Relaxed structures: NiAl2

In NiAl2, one Al atom in 18 was replaced by Zn, Ga or Ge. All runs used one cell of 27 atoms, in which the atoms and the lattice relaxed.

NiAl2 (I4/mmm), relaxed in PBEsol (VASP):
{"group": "I4/mmm", "cell": {"a": 3.124, "c": 8.07}, "sites": [["Al", "4e", 0, 0, 0.1566], ["Ni", "2b", 0, 0, 0.5]]}

Zn substituting for Al in NiAl2 (I4/mmm), 1 in 18, relaxed in PBEsol (VASP):
{"group": "I4mm", "cell": {"a": 9.352, "c": 8.052}, "sites": [["Al", "2a", 0, 0, 0.5171], ["Al", "8c", 0.1617, 0.1617, 0.0086], ["Al", "8c", 0.1674, 0.1674, 0.3263], ["Al", "8d", 0, 0.3329, 0.8216], ["Al", "8d", 0, 0.3349, 0.5097], ["Ni", "2a", 0, 0, 0.1781], ["Ni", "8c", 0.1718, 0.1718, 0.6624], ["Ni", "8d", 0, 0.3315, 0.1672], ["Zn", "2a", 0, 0, 0.8222]]}

Ga substituting for Al in NiAl2 (I4/mmm), 1 in 18, relaxed in PBEsol (VASP):
{"group": "I4mm", "cell": {"a": 9.397, "c": 8.033}, "sites": [["Al", "2a", 0, 0, 0.5126], ["Al", "8c", 0.1651, 0.1651, 0.0074], ["Al", "8c", 0.1664, 0.1664, 0.3237], ["Al", "8d", 0, 0.3319, 0.5113], ["Al", "8d", 0, 0.3367, 0.8241], ["Ga", "2a", 0, 0, 0.8222], ["Ni", "2a", 0, 0, 0.1735], ["Ni", "8c", 0.1696, 0.1696, 0.6667], ["Ni", "8d", 0, 0.3307, 0.1646]]}

Ge substituting for Al in NiAl2 (I4/mmm), 1 in 18, relaxed in PBEsol (VASP):
{"group": "I4mm", "cell": {"a": 9.428, "c": 8.025}, "sites": [["Al", "2a", 0, 0, 0.5091], ["Al", "8c", 0.1649, 0.1649, 0.0055], ["Al", "8c", 0.1665, 0.1665, 0.324], ["Al", "8d", 0, 0.3309, 0.513], ["Al", "8d", 0, 0.3402, 0.8253], ["Ge", "2a", 0, 0, 0.8167], ["Ni", "2a", 0, 0, 0.1822], ["Ni", "8c", 0.1713, 0.1713, 0.6678], ["Ni", "8d", 0, 0.327, 0.1623]]}
